Crystal record: Mg3HfTi2Pt6 (Cmmm)

Mg3HfTi2Pt6 was built from MgHfPd2 (P4/mmm) by replacing 66.7% of the Hf by Ti in an ordered pattern, then replacing Pd by Pt.

How was it computed?
Our DFT code relaxed the cell in r2SCAN, with our DFT code's soft PAW datasets, plane waves to 500 eV, Gaussian smearing of 0.1 eV. That geometry also served for the hybrid HSE06 (our DFT code). A copy was also relaxed with PBEsol (our DFT code).

Computing times, on virtual CPUs of a shared AMD EPYC server
Method | k-points | One run
r2SCAN (our DFT code) | 7×5×7 | 1.9 min on 2 CPUs
r2SCAN (VASP) | 7×5×7 | not given
PBEsol (our DFT code) | 7×5×7 | 1.9 min on 1 CPU
MS-PBEl (VASP) | 7×5×7 | not given
r2SCAN+rVV10 (VASP) | 7×5×7 | not given
HSE06 (our DFT code) | 7×5×7 | 2.7 min on 16 CPUs
PBEsol+DMFT (w2dynamics) | 8×8×6 | not given
One run is the wall time to compute the 12-atom cell from scratch, at fixed geometry with those k-points, plus any analysis of its bands, orbitals and charges, which differs between methods. DMFT's k-points and times are for primitive cells, which can have fewer atoms, and one run covers its bands and all the iterations of its loop.

r2SCAN tends to overstate a metal's moments. HSE06 tends to make a metal's bands too wide and its moments too large, so a GGA is often nearer to measurement. The density of states is a broadened average over interpolated bands, and can be 20% or more from the value at the Fermi level itself. Bulk Mg3HfTi2Pt6 was computed with parallel spins. At its relaxed geometry under PBEsol, one antiparallel start ends within 15 meV per magnetic atom, so the true order is left open. That test may not hold for r2SCAN, which finds much larger moments.

Where are the atoms?
The crystal is orthorhombic, Cmmm (No. 65), with a = 4.144 Å, b = 12.434 Å, c = 7.404 Å. Its sites are Mg 4i (0, 0.1658, 0), 2b (0, 1/2, 0); Pt 8n (0, 0.3325, 0.249), 4k (0, 0, 0.253); Ti 4j (0, 0.1754, 1/2); Hf 2c (0, 1/2, 1/2).

What is known of its stability?
At 0 K, the machine-learned potential MACE-MPA-0 finds no imaginary vibration in a supercell of 48 atoms.

What does the calculation predict?
Formation energy (eV/atom): r2SCAN gives −0.988, PBEsol gives −0.906
Spin moment per atom (μB): r2SCAN gives 0.13, HSE06 gives 0.14, PBEsol gives 0.09
Volume per atom (Å³): r2SCAN gives 15.90, PBEsol gives 15.66
Density of states within 0.4 eV of E_F (states/eV per atom): r2SCAN gives 0.40, HSE06 gives 0.28, PBEsol gives 0.54

It has no band gap in r2SCAN, and the states at the Fermi level are mainly Ti d and Pt d. It has none in HSE06 either. Dynamical mean-field theory (PBEsol+DMFT in w2dynamics; U = 3.7 eV and J = 0.57 eV on Ti d) describes the paramagnet at 600 K. Such results depend on U and J. The paramagnet is a Fermi liquid. It has a mass enhancement of 1.3 and no large unscreened d moment.